Relaxed structures: Cs2NaLi2Br5

A uniaxial stress strained Cs2NaLi2Br5 along [100]. Positive strain is tensile. Indices refer to the conventional cell of the ordered crystal (P1). The atoms and the rest of the lattice relaxed, so that the only stress is the imposed one.

Cs2NaLi2Br5 (P1), -3% uniaxial strain along [100], relaxed in PBEsol (GPAW):
10
Lattice="4.3268 -0.0012 -0.0008 -2.1605 7.8572 0.3415 -2.1601 -3.2193 9.3326" pbc="T T T"
Br 2.167 1.778 0.651
Cs 0.004 3.993 2.512
Br -2.16 6.716 2.861
Na 2.165 0.411 3.095
Br -2.16 2.478 4.961
Br 2.166 -2.266 6.6
Li -2.159 4.255 6.807
Cs 0.003 0.625 7.159
Br -2.159 2.901 8.924
Li 0.004 4.61 9.634

Cs2NaLi2Br5 (P1), -1.5% uniaxial strain along [100], relaxed in PBEsol (GPAW):
10
Lattice="4.3938 -0.0003 -0.0007 -2.1922 7.8115 0.3237 -2.1939 -3.221 9.3025" pbc="T T T"
Br 2.206 1.78 0.639
Cs 0.006 3.961 2.506
Br -2.191 6.681 2.836
Na 2.198 0.392 3.066
Br -2.191 2.455 4.933
Li -2.191 4.222 6.784
Br 0.006 5.528 6.914
Cs 0.004 0.617 7.115
Br -2.192 2.857 8.89
Li -0.002 4.564 9.581

Cs2NaLi2Br5 (P1), +1.5% uniaxial strain along [100], relaxed in PBEsol (GPAW) (doubtful: the cell's symmetry or starting geometry may have kept it from a lower structure):
10
Lattice="4.5276 0.001 0.0008 -2.2565 7.7242 0.291 -2.2585 -3.2209 9.2271" pbc="T T T"
Br 2.285 1.786 0.617
Cs 0.012 3.897 2.491
Br -2.254 6.615 2.793
Na 2.265 0.349 3.002
Br -2.254 2.412 4.872
Li -2.254 4.164 6.729
Br 0.011 5.41 6.843
Cs 0.009 0.608 7.018
Br -2.251 2.778 8.812
Li -0.019 4.478 9.467

Cs2NaLi2Br5 (P1), +3% uniaxial strain along [100], relaxed in PBEsol (GPAW):
10
Lattice="4.5945 0.0359 0.0293 -2.229 7.7107 0.237 -2.2589 -3.2863 9.1873" pbc="T T T"
Br 2.556 1.905 0.633
Cs 0.126 3.923 2.532
Br -2.22 6.624 2.737
Na 2.29 0.38 2.926
Br -2.202 2.346 4.831
Li -2.226 4.089 6.679
Br 0.076 5.313 6.785
Cs 0.077 0.556 6.953
Br -2.213 2.709 8.765
Li -0.204 4.38 9.377

Cs2NaLi2Br5 (P1), +3% uniaxial strain along [100], other dimensions held, relaxed in PBEsol (GPAW):
10
Lattice="4.5945 0 0.0001 -2.2917 7.7687 0.3053 -2.2927 -3.2236 9.2663" pbc="T T T"
Br 2.487 1.867 0.644
Cs 0.069 3.955 2.542
Br -2.277 6.698 2.787
Na 2.306 0.375 2.983
Br -2.262 2.419 4.899
Li -2.305 4.164 6.774
Br -0.001 5.398 6.914
Cs 0.03 0.613 7.044
Br -2.246 2.768 8.851
Li -0.336 4.509 9.511
